Relaxed structures: Mo3Si

The amount of Hf in Mo3Si was varied, by putting it in place of one Mo atom in cells of 32, 16 and 8 atoms. In each cell the atoms and the lattice relaxed.

Mo3Si (Pm-3n), relaxed in SCAN (VASP):
{"group": "Pm-3n", "cell": {"a": 4.877}, "sites": [["Mo", "6c", 0, 0.5, 0.25], ["Si", "2a", 0, 0, 0]]}

Hf substituting for Mo in Mo3Si (Pm-3n), 4.17% Hf, relaxed in r2SCAN (our DFT code):
{"group": "I-4m2", "cell": {"a": 9.798, "c": 9.805}, "sites": [["Hf", "2d", 0, 0.5, 0.75], ["Mo", "2a", 0, 0, 0], ["Mo", "2b", 0, 0, 0.5], ["Mo", "2c", 0, 0.5, 0.25], ["Mo", "4e", 0, 0, 0.2507], ["Mo", "4f", 0, 0.5, 0.004], ["Mo", "16j", 0.1252, 0.2501, 0.1255], ["Mo", "16j", 0.1253, 0.2488, 0.6243], ["Si", "8i", 0, 0.248, 0.8764], ["Si", "8i", 0, 0.2498, 0.3749]]}

Hf substituting for Mo in Mo3Si (Pm-3n), 4.17% Hf, relaxed in PBEsol (our DFT code):
{"group": "I-4m2", "cell": {"a": 9.751, "c": 9.758}, "sites": [["Hf", "2d", 0, 0.5, 0.75], ["Mo", "2a", 0, 0, 0], ["Mo", "2b", 0, 0, 0.5], ["Mo", "2c", 0, 0.5, 0.25], ["Mo", "4e", 0, 0, 0.2506], ["Mo", "4f", 0, 0.5, 0.0036], ["Mo", "16j", 0.1251, 0.2501, 0.1255], ["Mo", "16j", 0.1252, 0.2487, 0.6243], ["Si", "8i", 0, 0.248, 0.8764], ["Si", "8i", 0, 0.2499, 0.375]]}

Hf substituting for Mo in Mo3Si (Pm-3n), 4.17% Hf, relaxed in OFR2 (VASP):
{"group": "I-4m2", "cell": {"a": 9.768, "c": 9.774}, "sites": [["Hf", "2d", 0, 0.5, 0.75], ["Mo", "2a", 0, 0, 0], ["Mo", "2b", 0, 0, 0.5], ["Mo", "2c", 0, 0.5, 0.25], ["Mo", "4e", 0, 0, 0.2506], ["Mo", "4f", 0, 0.5, 0.0036], ["Mo", "16j", 0.1251, 0.2501, 0.1255], ["Mo", "16j", 0.1252, 0.2488, 0.6243], ["Si", "8i", 0, 0.248, 0.8765], ["Si", "8i", 0, 0.2499, 0.3749]]}

Hf substituting for Mo in Mo3Si (Pm-3n), 4.17% Hf, relaxed in HSE06 (our DFT code):
{"group": "I-4m2", "cell": {"a": 9.752, "c": 9.762}, "sites": [["Hf", "2d", 0, 0.5, 0.75], ["Mo", "2a", 0, 0, 0], ["Mo", "2b", 0, 0, 0.5], ["Mo", "2c", 0, 0.5, 0.25], ["Mo", "4e", 0, 0, 0.2507], ["Mo", "4f", 0, 0.5, 0.0045], ["Mo", "16j", 0.1253, 0.2502, 0.1256], ["Mo", "16j", 0.1254, 0.2487, 0.6242], ["Si", "8i", 0, 0.2478, 0.8765], ["Si", "8i", 0, 0.2497, 0.3748]]}

Hf substituting for Mo in Mo3Si (Pm-3n), 8.33% Hf, relaxed in r2SCAN (our DFT code):
{"group": "I-42m", "cell": {"a": 6.95, "c": 9.844}, "sites": [["Hf", "2b", 0, 0, 0.5], ["Mo", "2a", 0, 0, 0], ["Mo", "4e", 0, 0, 0.2466], ["Mo", "16j", 0.1234, 0.3742, 0.875], ["Si", "8i", 0.2485, 0.2485, 0.1264]]}

Hf substituting for Mo in Mo3Si (Pm-3n), 8.33% Hf, relaxed in PBEsol (our DFT code):
{"group": "I-42m", "cell": {"a": 6.915, "c": 9.794}, "sites": [["Hf", "2b", 0, 0, 0.5], ["Mo", "2a", 0, 0, 0], ["Mo", "4e", 0, 0, 0.2469], ["Mo", "16j", 0.1235, 0.3741, 0.8749], ["Si", "8i", 0.2484, 0.2484, 0.1264]]}

Hf substituting for Mo in Mo3Si (Pm-3n), 8.33% Hf, relaxed in OFR2 (VASP):
{"group": "I-42m", "cell": {"a": 6.927, "c": 9.809}, "sites": [["Hf", "2b", 0, 0, 0.5], ["Mo", "2a", 0, 0, 0], ["Mo", "4e", 0, 0, 0.2469], ["Mo", "16j", 0.1236, 0.3742, 0.8749], ["Si", "8i", 0.2485, 0.2485, 0.1264]]}

Hf substituting for Mo in Mo3Si (Pm-3n), 8.33% Hf, relaxed in HSE06 (our DFT code):
{"group": "I-42m", "cell": {"a": 6.92, "c": 9.803}, "sites": [["Hf", "2b", 0, 0, 0.5], ["Mo", "2a", 0, 0, 0], ["Mo", "4e", 0, 0, 0.246], ["Mo", "16j", 0.1231, 0.3741, 0.8751], ["Si", "8i", 0.2484, 0.2484, 0.1267]]}

Hf substituting for Mo in Mo3Si (Pm-3n), 16.7% Hf, relaxed in r2SCAN (our DFT code):
{"group": "P-4m2", "cell": {"a": 4.948, "c": 4.958}, "sites": [["Hf", "1a", 0, 0, 0], ["Mo", "1d", 0, 0, 0.5], ["Mo", "4k", 0.2519, 0.5, 0.7478], ["Si", "2g", 0, 0.5, 0.2533]]}

Hf substituting for Mo in Mo3Si (Pm-3n), 16.7% Hf, relaxed in PBEsol (our DFT code):
{"group": "P-4m2", "cell": {"a": 4.922, "c": 4.93}, "sites": [["Hf", "1a", 0, 0, 0], ["Mo", "1d", 0, 0, 0.5], ["Mo", "4k", 0.2517, 0.5, 0.7478], ["Si", "2g", 0, 0.5, 0.2537]]}

Hf substituting for Mo in Mo3Si (Pm-3n), 16.7% Hf, relaxed in LDA (VASP):
{"group": "P-4m2", "cell": {"a": 4.902, "c": 4.9}, "sites": [["Hf", "1a", 0, 0, 0], ["Mo", "1d", 0, 0, 0.5], ["Mo", "4k", 0.2516, 0.5, 0.7481], ["Si", "2g", 0, 0.5, 0.2539]]}

Hf substituting for Mo in Mo3Si (Pm-3n), 16.7% Hf, relaxed in SCAN (VASP):
{"group": "P-4m2", "cell": {"a": 4.94, "c": 4.935}, "sites": [["Hf", "1a", 0, 0, 0], ["Mo", "1d", 0, 0, 0.5], ["Mo", "4k", 0.2515, 0.5, 0.7476], ["Si", "2g", 0, 0.5, 0.2531]]}

Hf substituting for Mo in Mo3Si (Pm-3n), 16.7% Hf, relaxed in OFR2 (VASP):
{"group": "P-4m2", "cell": {"a": 4.932, "c": 4.937}, "sites": [["Hf", "1a", 0, 0, 0], ["Mo", "1d", 0, 0, 0.5], ["Mo", "4k", 0.2516, 0.5, 0.748], ["Si", "2g", 0, 0.5, 0.2536]]}

Hf substituting for Mo in Mo3Si (Pm-3n), 16.7% Hf, relaxed in HSE06 (our DFT code):
{"group": "P-4m2", "cell": {"a": 4.93, "c": 4.942}, "sites": [["Hf", "1a", 0, 0, 0], ["Mo", "1d", 0, 0, 0.5], ["Mo", "4k", 0.2523, 0.5, 0.7476], ["Si", "2g", 0, 0.5, 0.2534]]}
